Relaxed structures: Ba2AgGa3

In Ba2AgGa3, one Ba atom in 8 (next to 2 Ag and 10 Ga) was replaced by Sr or Hf. All runs used one cell of 24 atoms, in which the atoms and the lattice relaxed.

Ba2AgGa3 (Fmmm), relaxed in r2SCAN:
{"group": "Fmmm", "cell": {"a": 9.083, "b": 9.806, "c": 15.76}, "sites": [["Ag", "8i", 0, 0, 0.1686], ["Ba", "8f", 0.25, 0.25, 0.25], ["Ba", "8h", 0, 0.232, 0], ["Ga", "8i", 0, 0, 0.34], ["Ga", "16n", 0.2358, 0, 0.4196]]}

Ba2AgGa3 (Fmmm), relaxed in PBEsol:
{"group": "Fmmm", "cell": {"a": 8.956, "b": 9.659, "c": 15.552}, "sites": [["Ag", "8i", 0, 0, 0.1679], ["Ba", "8f", 0.25, 0.25, 0.25], ["Ba", "8h", 0, 0.2338, 0], ["Ga", "8i", 0, 0, 0.3383], ["Ga", "16n", 0.2392, 0, 0.4187]]}

Ba2AgGa3 (Fmmm), relaxed in HSE06:
{"group": "Fmmm", "cell": {"a": 9.184, "b": 9.772, "c": 15.943}, "sites": [["Ag", "8i", 0, 0, 0.169], ["Ba", "8f", 0.25, 0.25, 0.25], ["Ba", "8h", 0, 0.2312, 0], ["Ga", "8i", 0, 0, 0.3406], ["Ga", "16n", 0.2349, 0, 0.4199]]}

Ba2AgGa3 (Fmmm), relaxed in HISS:
{"group": "Fmmm", "cell": {"a": 9.173, "b": 9.767, "c": 15.892}, "sites": [["Ag", "8i", 0, 0, 0.1692], ["Ba", "8f", 0.25, 0.25, 0.25], ["Ba", "8h", 0, 0.2301, 0], ["Ga", "8i", 0, 0, 0.3415], ["Ga", "16n", 0.2336, 0, 0.4202]]}

Sr substituting for Ba (next to 2 Ag and 10 Ga) in Ba2AgGa3 (Fmmm), 1 in 8, relaxed in r2SCAN:
{"group": "Amm2", "cell": {"a": 9.055, "b": 15.752, "c": 9.698}, "sites": [["Ag", "4d", 0, 0.1687, 0.0012], ["Ag", "4e", 0.5, 0.167, 0.4961], ["Ba", "2a", 0, 0, 0.2322], ["Ba", "2a", 0, 0, 0.7672], ["Ba", "2b", 0.5, 0, 0.7296], ["Ba", "8f", 0.2508, 0.2497, 0.7511], ["Ga", "4d", 0, 0.1596, 0.5001], ["Ga", "4e", 0.5, 0.1601, 0.0064], ["Ga", "8f", 0.2381, 0.0801, 0.4952], ["Ga", "8f", 0.2654, 0.0799, 0.0034], ["Sr", "2b", 0.5, 0, 0.2645]]}

Sr substituting for Ba (next to 2 Ag and 10 Ga) in Ba2AgGa3 (Fmmm), 1 in 8, relaxed in PBEsol:
{"group": "Amm2", "cell": {"a": 8.943, "b": 15.558, "c": 9.543}, "sites": [["Ag", "4d", 0, 0.168, 0.001], ["Ag", "4e", 0.5, 0.1668, 0.4957], ["Ba", "2a", 0, 0, 0.2337], ["Ba", "2a", 0, 0, 0.7654], ["Ba", "2b", 0.5, 0, 0.7311], ["Ba", "8f", 0.2508, 0.2494, 0.7511], ["Ga", "4d", 0, 0.1613, 0.5011], ["Ga", "4e", 0.5, 0.1616, 0.0068], ["Ga", "8f", 0.2409, 0.0809, 0.4947], ["Ga", "8f", 0.262, 0.0808, 0.0034], ["Sr", "2b", 0.5, 0, 0.2634]]}

Sr substituting for Ba (next to 2 Ag and 10 Ga) in Ba2AgGa3 (Fmmm), 1 in 8, relaxed in HSE06:
{"group": "Amm2", "cell": {"a": 9.159, "b": 15.916, "c": 9.677}, "sites": [["Ag", "4d", 0, 0.169, 0.0011], ["Ag", "4e", 0.5, 0.1672, 0.4964], ["Ba", "2a", 0, 0, 0.2319], ["Ba", "2a", 0, 0, 0.7677], ["Ba", "2b", 0.5, 0, 0.7291], ["Ba", "8f", 0.2509, 0.2499, 0.751], ["Ga", "4d", 0, 0.1591, 0.5001], ["Ga", "4e", 0.5, 0.1596, 0.0057], ["Ga", "8f", 0.237, 0.0799, 0.4959], ["Ga", "8f", 0.2658, 0.0798, 0.0031], ["Sr", "2b", 0.5, 0, 0.2645]]}

Hf substituting for Ba (next to 2 Ag and 10 Ga) in Ba2AgGa3 (Fmmm), 1 in 8, relaxed in r2SCAN:
{"group": "Amm2", "cell": {"a": 9.493, "b": 16.235, "c": 8.192}, "sites": [["Ag", "4d", 0, 0.1731, 0.966], ["Ag", "4e", 0.5, 0.1632, 0.543], ["Ba", "2a", 0, 0, 0.242], ["Ba", "2a", 0, 0, 0.7767], ["Ba", "2b", 0.5, 0, 0.2504], ["Ba", "8f", 0.2488, 0.2261, 0.249], ["Ga", "4d", 0, 0.1611, 0.5352], ["Ga", "4e", 0.5, 0.163, 0.9513], ["Ga", "8f", 0.258, 0.082, 0.5738], ["Ga", "8f", 0.2762, 0.0819, 0.9286], ["Hf", "2b", 0.5, 0, 0.7346]]}

Hf substituting for Ba (next to 2 Ag and 10 Ga) in Ba2AgGa3 (Fmmm), 1 in 8, relaxed in PBEsol:
{"group": "Amm2", "cell": {"a": 9.404, "b": 16.028, "c": 8.002}, "sites": [["Ag", "4d", 0, 0.172, 0.9578], ["Ag", "4e", 0.5, 0.1655, 0.5498], ["Ba", "2a", 0, 0, 0.2425], ["Ba", "2a", 0, 0, 0.7722], ["Ba", "2b", 0.5, 0, 0.2479], ["Ba", "8f", 0.2476, 0.2239, 0.2499], ["Ga", "4d", 0, 0.1642, 0.5479], ["Ga", "4e", 0.5, 0.1656, 0.9419], ["Ga", "8f", 0.2592, 0.0827, 0.5725], ["Ga", "8f", 0.2724, 0.0827, 0.9295], ["Hf", "2b", 0.5, 0, 0.7352]]}

Hf substituting for Ba (next to 2 Ag and 10 Ga) in Ba2AgGa3 (Fmmm), 1 in 8, relaxed in HSE06:
{"group": "Amm2", "cell": {"a": 9.538, "b": 16.358, "c": 8.184}, "sites": [["Ag", "4d", 0, 0.173, 0.9622], ["Ag", "4e", 0.5, 0.1631, 0.5435], ["Ba", "2a", 0, 0, 0.2446], ["Ba", "2a", 0, 0, 0.7764], ["Ba", "2b", 0.5, 0, 0.2477], ["Ba", "8f", 0.2497, 0.2266, 0.2488], ["Ga", "4d", 0, 0.1622, 0.5414], ["Ga", "4e", 0.5, 0.1629, 0.9491], ["Ga", "8f", 0.2572, 0.082, 0.5736], ["Ga", "8f", 0.2746, 0.0819, 0.9291], ["Hf", "2b", 0.5, 0, 0.7334]]}

Hf substituting for Ba (next to 2 Ag and 10 Ga) in Ba2AgGa3 (Fmmm), 1 in 8, relaxed in HISS:
{"group": "Amm2", "cell": {"a": 9.5, "b": 16.329, "c": 8.175}, "sites": [["Ag", "4d", 0, 0.1735, 0.9625], ["Ag", "4e", 0.5, 0.1628, 0.5421], ["Ba", "2a", 0, 0, 0.2442], ["Ba", "2a", 0, 0, 0.7788], ["Ba", "2b", 0.5, 0, 0.2475], ["Ba", "8f", 0.2503, 0.2271, 0.2483], ["Ga", "4d", 0, 0.1614, 0.5411], ["Ga", "4e", 0.5, 0.162, 0.9506], ["Ga", "8f", 0.256, 0.0816, 0.5742], ["Ga", "8f", 0.2756, 0.0816, 0.9287], ["Hf", "2b", 0.5, 0, 0.7323]]}
